Relaxed structures: Rb2AuInBr6

In Rb2AuInBr6, every Rb atom was replaced by K or Cs. Each began in the structure of Rb2AuInBr6, and the atoms and the lattice relaxed within its symmetry.

Rb2AuInBr6 (Fm-3m), unstable to distortion according to a learned potential, relaxed in PBE (VASP):
{"group": "Fm-3m", "cell": {"a": 11.102}, "sites": [["Au", "4b", 0, 0, 0.5], ["Br", "24e", 0, 0, 0.2496], ["In", "4a", 0, 0, 0], ["Rb", "8c", 0.25, 0.25, 0.25]]}

K2AuInBr6 (Fm-3m), unstable to distortion according to a learned potential, relaxed in PBE (VASP):
{"group": "Fm-3m", "cell": {"a": 11.054}, "sites": [["Au", "4b", 0, 0, 0.5], ["Br", "24e", 0, 0, 0.2499], ["In", "4a", 0, 0, 0], ["K", "8c", 0.25, 0.25, 0.25]]}

Cs2AuInBr6 (Fm-3m), unstable to distortion according to a learned potential, relaxed in PBE (VASP):
{"group": "Fm-3m", "cell": {"a": 11.178}, "sites": [["Au", "4b", 0, 0, 0.5], ["Br", "24e", 0, 0, 0.2494], ["Cs", "8c", 0.25, 0.25, 0.25], ["In", "4a", 0, 0, 0]]}

Cs2AuInBr6 (Fm-3m), held on the lattice of Rb2AuInBr6, relaxed in PBE (VASP):
{"group": "Fm-3m", "cell": {"a": 11.101}, "sites": [["Au", "4b", 0, 0, 0.5], ["Br", "24e", 0, 0, 0.2495], ["Cs", "8c", 0.25, 0.25, 0.25], ["In", "4a", 0, 0, 0]]}
